Computed properties of Ag2MgHgAs2S6 (P1)

This crystal was modelled from AgHgAsS3 (Cc) by replacing 50% of the Hg by Cd in an ordered pattern, then replacing Cd by Mg.

We optimised the atoms and lattice with plane-wave r2SCAN in VASP. We then ran the hybrid HSE06@PBE (GPAW) on the result. For comparison we relaxed it with PBEsol (VASP).

Computing times, on virtual CPUs of a shared Intel Xeon server
Method | k-points | One run
r2SCAN (VASP) | 6×6×5 | not given
PBEsol (VASP) | 6×6×5 | not given
HSE06@PBE (GPAW) | 4×4×3 | 12 min on 8 CPUs
One run is the wall time to compute the 12-atom cell from scratch, at fixed geometry with those k-points, plus any analysis of its bands, orbitals and charges, which differs between methods.

Spin-orbit coupling is left out of the properties listed below, though the crystal holds Hg. The formation energy's elemental references include the S8 molecule.

data_Ag2MgHgAs2S6
_symmetry_space_group_name_H-M 'P1'
_symmetry_Int_Tables_number 1
_cell_length_a 6.555
_cell_length_b 6.574
_cell_length_c 7.761
_cell_angle_alpha 101.4
_cell_angle_beta 102.75
_cell_angle_gamma 118.91
loop_
_atom_site_label
_atom_site_fract_x
_atom_site_fract_y
_atom_site_fract_z
S1 0.2413 0.9788 0.0687
S2 0.9848 0.2287 0.5597
S3 0.2535 0.8172 0.5134
S4 0.589 0.564 0.581
S5 0.5455 0.5812 0.0882
S6 0.8364 0.2687 0.033
As1 0.6285 0.3426 0.2196
As2 0.3321 0.6193 0.7066
Ag1 0.9608 0.0095 0.2386
Ag2 0.0313 0.9705 0.7483
Mg1 0.2587 0.6619 0.197
Hg1 0.6569 0.2765 0.7106

Method | Band gap (eV) | Formation energy (eV/atom) | Volume per atom (Å³) | Harmonic-mean electron mass (m_e)
r2SCAN | 1.78 | −0.419 | 22.23 | 0.527
HSE06@PBE | 2.37 | n/a | n/a | n/a
PBEsol | 1.24 | −0.343 | 20.90 | 0.435

In r2SCAN the gap is indirect; the valence edge is mainly S p and Ag d.

At 0 K, the machine-learned potential PET-OMat-S finds no imaginary vibration in a supercell of 48 atoms.